Orthorhombic Ca5Fe2Ge2 from first principles

The starting structure is that of Gd5Co2Al2 (Pbam), with Co replaced by Fe, Gd replaced by Ca, and Al replaced by Ge.

VASP relaxed the atoms and the lattice in PBE, with PBE PAW potentials (Ca_pv, Fe_pv, Ge_d), a 520 eV cutoff, Gaussian smearing of 0.1 eV and 4×2×7 k-points along the computed cell's own vectors. The spins are collinear and spin–orbit coupling is left out, so no moment has an orbital part. An atom's moment is the part within a sphere round it, so the atoms' moments needn't add up to the cell's. In a test, such moments on V to Ni lay typically 0.2 to 0.4 μB from measured ordered moments. In a test, a search of spin orders like the one below ended with antiparallel spins for three in four known antiferromagnets, and with parallel ones for seven in eight ferromagnets.

Computing times, on virtual CPUs of a shared server
Method | k-points | Work | Runs | Total CPU time
PBE (VASP) | 4×2×7 | 1 cell of 18 atoms, relaxed | 6 | 8 h
A total includes any relaxation, mostly from another method's geometry, and further runs for band edges, spin states, other properties or references, whose cells and meshes can differ.

The PBE formation energy is against the pure elements, each relaxed by the same method, and has no fitted corrections. In a test on known compounds, such values lay typically 0.05 eV per atom from measured enthalpies, and over 0.18 in one case of ten. It doesn't show whether the crystal is stable against other compounds.

The crystal is orthorhombic, Pbam (No. 55), with a = 7.281 Å, b = 14.610 Å, c = 4.184 Å. These and the sites are of the conventional cell, and the computed one has 18 atoms.

Element | Site | Position | Spin moment in PBE (μB)
Ca | 4h | 0.3385, 0.4129, 1/2 | −0.06
Ca | 2c | 0, 1/2, 0 | 0.02
Ca | 4g | 0.0222, 0.2607, 0 | 0.02
Fe | 4g | 0.1194, 0.0616, 0 | 2.24
Ge | 4h | 0.2670, 0.1290, 1/2 | −0.02

Property | Method and value
Net spin moment of the 18-atom cell | PBE gives 9.37 μB
Formation energy | PBE gives −0.148 eV/atom
Volume | PBE gives 24.73 Å³ per atom

In PBE the state given has parallel spins, and no gap or one of under 0.1 eV. Its spins started with sizes of 3 μB on Fe. The crystal was first relaxed from a start with parallel spins, and two other patterns of signs were then tried at that geometry. The first state is the one given. The nearest other had antiparallel spins that cancel, and lay 2 meV per atom of Fe above it. So small a difference leaves the true order open. The relaxation kept the symmetry of the atoms and their starting spins. Any distortions of under 0.02 Å were then averaged out.